Relaxed structures: Rb2HfCl6

In Rb2HfCl6, a fraction x of the Rb atoms was replaced by K. Every composition used one cell of 9 atoms with 2 of these sites, and the atoms and the lattice relaxed.

Rb2HfCl6 (Fm-3m), relaxed in PBE (Quantum ESPRESSO):
{"group": "Fm-3m", "cell": {"a": 10.451}, "sites": [["Cl", "24e", 0, 0, 0.2362], ["Hf", "4a", 0, 0, 0], ["Rb", "8c", 0.25, 0.25, 0.25]]}
